Relaxed structures: ScAg3C

In ScAg3C, every Sc atom was replaced by Y or Hf. Each began in the structure of ScAg3C, and the atoms and the lattice relaxed within its symmetry.

YAg3C (Pm-3m), held on the lattice of ScAg3C, relaxed in LDA (VASP):
{"group": "Pm-3m", "cell": {"a": 4.257}, "sites": [["Ag", "3c", 0, 0.5, 0.5], ["C", "1b", 0.5, 0.5, 0.5], ["Y", "1a", 0, 0, 0]]}
